Relaxed structures: Sr2AgP

In Sr2AgP, every P atom was replaced by As or Sb. Each began in the structure of Sr2AgP, and the atoms and the lattice relaxed within its symmetry.

Sr2AgP (R-3m), relaxed in rVV10 (VASP):
{"group": "R-3m", "cell": {"a": 4.522, "c": 22.318}, "sites": [["Ag", "3a", 0, 0, 0], ["P", "3b", 0, 0, 0.5], ["Sr", "6c", 0, 0, 0.2358]]}

Sr2AgP (R-3m), relaxed in rMS-RPBEl (VASP):
{"group": "R-3m", "cell": {"a": 4.561, "c": 23.217}, "sites": [["Ag", "3a", 0, 0, 0], ["P", "3b", 0, 0, 0.5], ["Sr", "6c", 0, 0, 0.2331]]}

Sr2AgP (R-3m), relaxed in TPSSh (VASP):
{"group": "R-3m", "cell": {"a": 4.508, "c": 22.832}, "sites": [["Ag", "3a", 0, 0, 0], ["P", "3b", 0, 0, 0.5], ["Sr", "6c", 0, 0, 0.2339]]}

Sr2AgP (R-3m), relaxed in LDA (SIESTA):
{"group": "R-3m", "cell": {"a": 4.428, "c": 21.14}, "sites": [["Ag", "3a", 0, 0, 0], ["P", "3b", 0, 0, 0.5], ["Sr", "6c", 0, 0, 0.238]]}

Sr2AgAs (R-3m), relaxed in rMS-RPBEl (VASP):
{"group": "R-3m", "cell": {"a": 4.673, "c": 22.938}, "sites": [["Ag", "3a", 0, 0, 0], ["As", "3b", 0, 0, 0.5], ["Sr", "6c", 0, 0, 0.2352]]}

Sr2AgAs (R-3m), relaxed in TPSSh (VASP):
{"group": "R-3m", "cell": {"a": 4.623, "c": 22.505}, "sites": [["Ag", "3a", 0, 0, 0], ["As", "3b", 0, 0, 0.5], ["Sr", "6c", 0, 0, 0.2361]]}

Sr2AgAs (R-3m), relaxed in LDA (SIESTA) (doubtful: it relaxed to a cell whose proportions differ from the given one's by over 8%):
{"group": "R-3m", "cell": {"a": 4.598, "c": 20.03}, "sites": [["Ag", "3a", 0, 0, 0], ["As", "3b", 0, 0, 0.5], ["Sr", "6c", 0, 0, 0.2414]]}

Sr2AgSb (R-3m), relaxed in rVV10 (VASP):
{"group": "R-3m", "cell": {"a": 5.643, "c": 13.827}, "sites": [["Ag", "3a", 0, 0, 0], ["Sb", "3b", 0, 0, 0.5], ["Sr", "6c", 0, 0, 0.2502]]}

Sr2AgSb (started in R-3m), relaxed in rMS-RPBEl (VASP):
{"group": "Fm-3m", "cell": {"a": 8.029}, "sites": [["Ag", "4a", 0, 0, 0], ["Sb", "4b", 0, 0, 0.5], ["Sr", "8c", 0.25, 0.25, 0.25]]}

Sr2AgSb (R-3m), relaxed in TPSSh (VASP):
{"group": "R-3m", "cell": {"a": 5.621, "c": 13.764}, "sites": [["Ag", "3a", 0, 0, 0], ["Sb", "3b", 0, 0, 0.5], ["Sr", "6c", 0, 0, 0.2497]]}

Sr2AgSb (started in R-3m), relaxed in LDA (SIESTA):
{"group": "Fm-3m", "cell": {"a": 7.719}, "sites": [["Ag", "4a", 0, 0, 0], ["Sb", "4b", 0, 0, 0.5], ["Sr", "8c", 0.25, 0.25, 0.25]]}

Sr2AgAs (R-3m), held on the lattice of Sr2AgP, relaxed in HSE06 (VASP):
{"group": "R-3m", "cell": {"a": 4.506, "c": 23.118}, "sites": [["Ag", "3a", 0, 0, 0], ["As", "3b", 0, 0, 0.5], ["Sr", "6c", 0, 0, 0.2352]]}

Sr2AgAs (R-3m), held on the lattice of Sr2AgP, relaxed in rMS-RPBEl (VASP):
{"group": "R-3m", "cell": {"a": 4.561, "c": 23.214}, "sites": [["Ag", "3a", 0, 0, 0], ["As", "3b", 0, 0, 0.5], ["Sr", "6c", 0, 0, 0.2356]]}

Sr2AgAs (R-3m), held on the lattice of Sr2AgP, relaxed in TPSSh (VASP):
{"group": "R-3m", "cell": {"a": 4.508, "c": 22.833}, "sites": [["Ag", "3a", 0, 0, 0], ["As", "3b", 0, 0, 0.5], ["Sr", "6c", 0, 0, 0.2364]]}

Sr2AgAs (R-3m), held on the lattice of Sr2AgP, relaxed in LDA (SIESTA):
{"group": "R-3m", "cell": {"a": 4.429, "c": 21.138}, "sites": [["Ag", "3a", 0, 0, 0], ["As", "3b", 0, 0, 0.5], ["Sr", "6c", 0, 0, 0.2406]]}
